Cs3RbAu4O4 (Imm2)

Cs3RbAu4O4 was built from RbAuO (I4/mmm) by replacing 75% of the Rb by Cs in an ordered pattern.

How was it computed?
The geometry is from HSE06 (our DFT code, 420 eV cutoff) under symmetry constraints. Values from r2SCAN (our DFT code), the machine-learned potential MACE-MPA-0 and PBEsol (our DFT code) follow a separate relaxation.

Computing times, on virtual CPUs of a shared AMD EPYC server
Method | k-points | One run
HSE06 (our DFT code) | 3×3×3 | 91 s on 2 CPUs
PBEsol (our DFT code) | 5×5×5 | 1.8 min on 1 CPU
r2SCAN (our DFT code) | 5×5×5 | 2.8 min on 1 CPU
TASK (GPAW) | 5×5×5 | not given
MACE-MPA-0 | n/a | under 1 s on 1 CPU
One run is the wall time to compute the 12-atom cell from scratch, at fixed geometry with those k-points, plus any analysis of its bands, orbitals and charges, which differs between methods. Semilocal runs correct the energies, forces and stresses of HSE06 (our DFT code) for a coarse k-mesh, and a single run's time leaves them out.

The HSE06 k-mesh is coarse, which can put its gap about 0.05 eV off.

Where are the atoms?
The crystal is orthorhombic (Imm2). Its primitive cell in fractional coordinates:
a, b, c = 7.867, 7.867, 7.867 Å; α, β, γ = 99.53°, 98.18°, 133.79°
O 0.5015 0.2182 0.7197
O 0.5015 0.7818 0.2833
O 0.2233 0.5 0.7233
O 0.7783 0.5 0.2783
Cs 0.0003 0.3016 0.3019
Cs 0.0003 0.6984 0.6987
Cs 0.3012 0 0.3012
Rb 0.6884 0 0.6884
Au 0.3572 0.3544 0.7115
Au 0.6455 0.6465 0.292
Au 0.3572 0.6456 0.0028
Au 0.6455 0.3535 0.9989

Cs has 4 O at 3.03 to 3.10 Å; Rb has 4 O at 2.94 to 3.11 Å.

What does the calculation predict?
Property | HSE06 | r2SCAN | MACE-MPA-0 | PBEsol
Band gap (eV) | 2.55 | 1.70 | n/a | 1.25
Formation energy (eV/atom) | −0.801 | −0.944 | −0.931 | −0.841
Volume per atom (Å³) | 26.93 | 26.32 | 27.76 | 25.50
Bulk modulus (GPa) | 25 | 27 | 23 | 27
Harmonic-mean electron mass (m_e) | n/a | 0.333 | n/a | 0.303
Shear modulus (GPa) | 10 | 11 | 9 | 10
Debye temperature from elasticity (K) | 133 | 139 | 128 | 136

What is known of its stability?
At 0 K, PBEsol finds no imaginary vibration at the zone centre. Its HSE06 energy of mixing from RbAuO and CsAuO in the I4/mmm structure is +4 meV/atom.